Relaxed structures: PdAu2Sn2

One point defect at a time was put into PdAu2Sn2: Sn-on-Pd antisite; Au vacancy; Pd interstitial. The perfect cell has 30 atoms. Its lattice was held, and the atoms relaxed.

PdAu2Sn2 (C2/c), relaxed in PBEsol:
{"group": "C2/c", "cell": {"a": 9.041, "b": 6.545, "c": 7.014, "beta": 110.8}, "sites": [["Au", "8f", 0.1115, 0.3804, 0.4506], ["Pd", "4e", 0, 0.2311, 0.75], ["Sn", "8f", 0.1614, 0.0972, 0.1505]]}

A neutral Sn-on-Pd antisite in PdAu2Sn2 (C2/c), 30-atom cell, relaxed in r2SCAN:
30
Lattice="-2.5333 0 6.5149 9.0555 0 0.0999 4.5278 10.0984 0.05" pbc="T T T"
Au 3.364 0.807 0.374
Au 7.895 4.207 0.418
Au 3.385 7.601 0.407
Sn 5.622 2.676 1.045
Sn 5.492 9.543 1.039
Sn 10.375 5.776 1.071
Pd 8.422 1.608 1.729
Pd 3.894 4.829 1.679
Sn 8.422 8.3 1.729
Sn 2.167 2.676 2.312
Sn 6.47 5.776 2.386
Sn 11.352 9.543 2.419
Au 4.425 0.807 2.984
Au 8.949 4.207 3.039
Au 4.404 7.601 2.95
Au 2.155 6.017 3.63
Au 6.631 2.617 3.683
Au 6.61 9.332 3.704
Sn -0.199 0.713 4.29
Sn 4.273 3.995 4.337
Sn 8.861 7.256 4.532
Pd 2.628 1.829 4.936
Pd 2.628 8.655 4.936
Pd 7.156 5.175 4.986
Sn 5.45 7.256 5.44
Sn 0.982 3.995 5.535
Sn 5.454 0.713 5.582
Au 3.1 6.017 6.242
Au 7.68 2.617 6.289
Au 7.701 9.332 6.268

A neutral Sn-on-Pd antisite in PdAu2Sn2 (C2/c), 30-atom cell, relaxed in PBEsol:
30
Lattice="-2.5463 0 6.5357 9.041 0 0.0766 4.5205 9.8173 0.0383" pbc="T T T"
Au 3.374 0.792 0.357
Au 7.886 4.13 0.392
Au 3.38 7.406 0.394
Sn 5.622 2.602 1.018
Sn 10.349 5.626 1.027
Sn 5.492 9.291 1.009
Pd 8.404 1.626 1.71
Pd 3.884 4.749 1.672
Sn 8.404 8.059 1.71
Sn 2.146 2.602 2.326
Sn 6.46 5.626 2.394
Sn 11.317 9.291 2.412
Au 4.394 0.792 2.987
Au 8.922 4.13 3.029
Au 4.387 7.406 2.95
Au 2.153 5.842 3.618
Au 6.622 2.52 3.659
Au 6.61 9.043 3.68
Sn -0.188 0.697 4.288
Sn 4.262 3.878 4.329
Sn 8.848 7.053 4.509
Pd 2.611 1.722 4.94
Pd 2.611 8.367 4.94
Pd 7.131 4.975 4.978
Sn 5.414 7.053 5.447
Sn 5.41 0.697 5.592
Sn 0.96 3.878 5.551
Au 7.641 2.52 6.298
Au 3.069 5.842 6.263
Au 7.652 9.043 6.277

A neutral Au vacancy in PdAu2Sn2 (C2/c), 30-atom cell, relaxed in r2SCAN:
29
Lattice="-2.5333 0 6.5149 9.0555 0 0.0999 4.5278 10.0984 0.05" pbc="T T T"
Au 12.328 7.857 0.369
Au 8.264 4.08 0.638
Sn 10.035 6.366 0.968
Sn 5.804 2.586 1.139
Sn 5.656 9.473 1.091
Pd 8.23 1.39 1.682
Pd 4.212 4.795 1.808
Pd 8.227 8.292 1.804
Sn 6.747 5.957 2.189
Sn 10.99 9.35 2.28
Sn 2.233 2.949 2.428
Au 4.227 0.876 2.72
Au 4.465 7.509 2.856
Au 8.942 4.174 3.388
Au 2.119 5.943 3.364
Au 6.672 2.612 3.915
Au 6.727 9.402 3.977
Sn -0.379 0.546 4.132
Sn 8.827 7.315 4.318
Sn 4.418 4.208 4.54
Pd 2.538 8.538 4.747
Pd 6.903 5.411 4.939
Pd 2.928 1.939 4.973
Sn 5.366 0.607 5.52
Sn 5.225 7.594 5.6
Sn 1.01 3.776 5.795
Au 2.869 6.026 6.108
Au -1.221 2.225 6.418
Au 1.188 0.375 6.477

A neutral Au vacancy in PdAu2Sn2 (C2/c), 30-atom cell, relaxed in PBEsol:
29
Lattice="-2.5463 0 6.5357 9.041 0 0.0766 4.5205 9.8173 0.0383" pbc="T T T"
Au 3.643 0.473 0.079
Au 7.941 4.051 0.437
Au 3.406 7.413 0.396
Sn 5.623 2.582 1.01
Sn 5.662 9.234 1.034
Sn 10.114 5.988 1.1
Pd 8.262 1.461 1.672
Pd 3.985 4.826 1.67
Pd 8.376 8.068 1.811
Sn 2.209 2.722 2.252
Sn 11.072 9.067 2.27
Sn 6.687 5.888 2.371
Au 4.318 0.846 2.848
Au 8.894 4.005 3.075
Au 4.399 7.346 3.054
Au 2.093 5.702 3.62
Au 6.602 2.475 3.71
Au 6.682 9.104 3.841
Sn -0.329 0.558 4.183
Sn 4.396 4.017 4.332
Sn 8.837 7.199 4.422
Pd 2.713 1.875 4.89
Pd 2.48 8.299 4.865
Pd 7.146 5.036 5.039
Sn 5.241 0.593 5.588
Sn 0.868 3.875 5.643
Sn 5.479 7.326 5.687
Au 3.164 5.845 6.238
Au 7.628 2.338 6.328

A neutral Pd interstitial in PdAu2Sn2 (C2/c), 30-atom cell, relaxed in r2SCAN:
31
Lattice="-2.5333 0 6.5149 9.0555 0 0.0999 4.5278 10.0984 0.05" pbc="T T T"
Au 3.315 0.924 0.136
Au 3.389 7.517 0.139
Au 7.954 4.302 0.684
Sn 10.227 6.024 1.022
Sn 5.61 9.559 1.006
Sn 5.689 2.788 1.146
Pd 3.899 4.953 1.594
Pd 8.548 8.096 1.786
Pd 8.535 1.613 1.888
Sn 2.173 2.809 2.341
Sn 6.55 6.153 2.291
Sn 11.224 9.456 2.297
Au 4.269 0.962 2.675
Au 4.345 7.704 2.775
Au 8.898 4.06 3.308
Au 2.209 5.962 3.529
Au 6.737 9.286 3.582
Au 6.617 2.367 3.801
Sn -0.158 0.501 4.189
Sn 4.374 4.087 4.229
Sn 8.753 6.768 4.277
Pd 9.6 9.16 4.408
Pd 6.789 5.124 4.91
Pd 2.852 1.86 4.956
Pd 3.031 8.422 5.094
Sn 1.081 3.821 5.635
Sn 5.475 7.446 5.628
Sn 5.298 1.109 5.912
Au 3.175 5.823 6.144
Au 7.537 9.321 6.296
Au 7.667 2.771 6.377

A neutral Pd interstitial in PdAu2Sn2 (C2/c), 30-atom cell, relaxed in PBEsol:
31
Lattice="-2.5463 0 6.5357 9.041 0 0.0766 4.5205 9.8173 0.0383" pbc="T T T"
Au 3.385 0.613 0.231
Au 3.478 7.346 0.162
Au 7.886 4.056 0.534
Sn 10.213 5.794 1.049
Sn 5.494 2.711 1.107
Sn 5.539 9.311 1.072
Pd 3.776 4.903 1.631
Pd 8.527 1.627 1.821
Pd 8.593 7.919 1.765
Sn 6.552 5.908 2.248
Sn 11.28 9.253 2.218
Sn 2.137 2.712 2.287
Au 4.196 0.903 2.809
Au 4.368 7.466 2.856
Au 8.881 4.073 3.155
Au 2.099 6.073 3.607
Au 6.72 8.929 3.587
Au 6.584 2.271 3.691
Sn -0.028 0.675 4.211
Sn 4.275 4.001 4.203
Sn 8.542 6.686 4.351
Pd 9.85 8.846 4.375
Pd 6.806 4.818 4.895
Pd 2.626 1.79 4.957
Pd 3.224 8.294 5.194
Sn 0.948 3.864 5.588
Sn 5.521 7.143 5.701
Sn 5.166 1.156 5.836
Au 3.119 5.66 6.17
Au 7.669 8.982 6.222
Au 7.692 2.487 6.287
